Relaxed structures: CrB

In CrB, every B atom was replaced by C, Al or Ga. Each began in the structure of CrB, and the atoms and the lattice relaxed within its symmetry.

CrC (I41/amd), spin-polarized, unstable to distortion according to a learned potential, relaxed in PBEsol (VASP) (doubtful: the cell's symmetry or starting geometry may have kept it from a lower structure):
{"group": "I4_1/amd", "origin": 2, "cell": {"a": 2.932, "c": 14.379}, "sites": [["C", "8e", 0, 0.25, 0.2108], ["Cr", "8e", 0, 0.25, 0.0687]]}

CrAl (I41/amd), spin-polarized, unstable to distortion according to a learned potential, relaxed in PBEsol (VASP):
{"group": "I4_1/amd", "origin": 2, "cell": {"a": 3.511, "c": 18.01}, "sites": [["Al", "8e", 0, 0.25, 0.0511], ["Cr", "8e", 0, 0.25, 0.1895]]}

CrAl (I41/amd), spin-polarized, unstable to distortion according to a learned potential, relaxed in r2SCAN (VASP) (doubtful):
{"group": "I4_1/amd", "origin": 2, "cell": {"a": 3.732, "c": 18.895}, "sites": [["Al", "8e", 0, 0.25, 0.0468], ["Cr", "8e", 0, 0.25, 0.1855]]}

CrGa (I41/amd), spin-polarized, not the ground state, unstable to distortion according to a learned potential, relaxed in PBEsol (VASP):
{"group": "I4_1/amd", "origin": 2, "cell": {"a": 3.536, "c": 18.054}, "sites": [["Cr", "8e", 0, 0.25, 0.0631], ["Ga", "8e", 0, 0.25, 0.2004]]}

CrGa (I41/amd), spin-polarized, not the ground state, unstable to distortion according to a learned potential, relaxed in r2SCAN (VASP) (doubtful):
{"group": "I4_1/amd", "origin": 2, "cell": {"a": 3.719, "c": 18.641}, "sites": [["Cr", "8e", 0, 0.25, 0.0664], ["Ga", "8e", 0, 0.25, 0.2048]]}

CrC (I41/amd), held on the lattice of CrB, spin-polarized, relaxed in PBEsol (VASP) (doubtful: a control may not isolate what it is meant to, or may not be quite as described):
{"group": "I4_1/amd", "origin": 2, "cell": {"a": 2.893, "c": 15.539}, "sites": [["C", "8e", 0, 0.25, 0.0595], ["Cr", "8e", 0, 0.25, 0.1823]]}

CrC (I41/amd), held on the lattice of CrB, spin-polarized, relaxed in r2SCAN (VASP) (doubtful):
{"group": "I4_1/amd", "origin": 2, "cell": {"a": 2.903, "c": 15.603}, "sites": [["C", "8e", 0, 0.25, 0.195], ["Cr", "8e", 0, 0.25, 0.0677]]}
